Relaxed structures: Ta2NbSiC4

In Ta2NbSiC4, every Nb atom was replaced by V or W. Each began in the structure of Ta2NbSiC4, and the atoms and the lattice relaxed within its symmetry.

Ta2NbSiC4 (P3m1), relaxed in r2SCAN (VASP):
{"group": "P3m1", "cell": {"a": 3.297, "c": 11.214}, "sites": [["C", "1a", 0, 0, 0.5171], ["C", "1a", 0, 0, 0.9973], ["C", "1b", "1/3", "2/3", 0.2554], ["C", "1c", "2/3", "1/3", 0.7381], ["Nb", "1b", "1/3", "2/3", 0.4393], ["Si", "1a", 0, 0, 0.6882], ["Ta", "1a", 0, 0, 0.1853], ["Ta", "1c", "2/3", "1/3", 0.9312]]}

Ta2NbSiC4 (P3m1), relaxed in PBEsol (VASP):
{"group": "P3m1", "cell": {"a": 3.279, "c": 11.178}, "sites": [["C", "1a", 0, 0, 0.5169], ["C", "1a", 0, 0, 0.9979], ["C", "1b", "1/3", "2/3", 0.2552], ["C", "1c", "2/3", "1/3", 0.7383], ["Nb", "1b", "1/3", "2/3", 0.4387], ["Si", "1a", 0, 0, 0.6889], ["Ta", "1a", 0, 0, 0.1855], ["Ta", "1c", "2/3", "1/3", 0.9306]]}

Ta2VSiC4 (P3m1), relaxed in r2SCAN (VASP):
{"group": "P3m1", "cell": {"a": 3.26, "c": 10.93}, "sites": [["C", "1a", 0, 0, 0.0018], ["C", "1a", 0, 0, 0.5043], ["C", "1b", "1/3", "2/3", 0.267], ["C", "1c", "2/3", "1/3", 0.7328], ["Si", "1a", 0, 0, 0.6804], ["Ta", "1a", 0, 0, 0.1939], ["Ta", "1c", "2/3", "1/3", 0.9303], ["V", "1b", "1/3", "2/3", 0.4415]]}

Ta2VSiC4 (P3m1), relaxed in PBEsol (VASP):
{"group": "P3m1", "cell": {"a": 3.245, "c": 10.878}, "sites": [["C", "1a", 0, 0, 0.0027], ["C", "1a", 0, 0, 0.5032], ["C", "1b", "1/3", "2/3", 0.2672], ["C", "1c", "2/3", "1/3", 0.7328], ["Si", "1a", 0, 0, 0.6806], ["Ta", "1a", 0, 0, 0.1947], ["Ta", "1c", "2/3", "1/3", 0.9298], ["V", "1b", "1/3", "2/3", 0.4412]]}

Ta2WSiC4 (P3m1), relaxed in PBEsol (VASP):
{"group": "P3m1", "cell": {"a": 3.237, "c": 11.214}, "sites": [["C", "1a", 0, 0, 0.5182], ["C", "1a", 0, 0, 0.998], ["C", "1b", "1/3", "2/3", 0.2595], ["C", "1c", "2/3", "1/3", 0.7382], ["Si", "1a", 0, 0, 0.6881], ["Ta", "1a", 0, 0, 0.1852], ["Ta", "1c", "2/3", "1/3", 0.9296], ["W", "1b", "1/3", "2/3", 0.4352]]}

Ta2VSiC4 (P3m1), held on the lattice of Ta2NbSiC4, relaxed in r2SCAN (VASP):
{"group": "P3m1", "cell": {"a": 3.297, "c": 11.215}, "sites": [["C", "1a", 0, 0, 0.0017], ["C", "1a", 0, 0, 0.505], ["C", "1b", "1/3", "2/3", 0.266], ["C", "1c", "2/3", "1/3", 0.7346], ["Si", "1a", 0, 0, 0.6806], ["Ta", "1a", 0, 0, 0.1929], ["Ta", "1c", "2/3", "1/3", 0.9311], ["V", "1b", "1/3", "2/3", 0.4401]]}

Ta2VSiC4 (P3m1), held on the lattice of Ta2NbSiC4, relaxed in PBEsol (VASP):
{"group": "P3m1", "cell": {"a": 3.279, "c": 11.178}, "sites": [["C", "1a", 0, 0, 0.0026], ["C", "1a", 0, 0, 0.5041], ["C", "1b", "1/3", "2/3", 0.2663], ["C", "1c", "2/3", "1/3", 0.7347], ["Si", "1a", 0, 0, 0.6809], ["Ta", "1a", 0, 0, 0.1933], ["Ta", "1c", "2/3", "1/3", 0.9304], ["V", "1b", "1/3", "2/3", 0.4397]]}
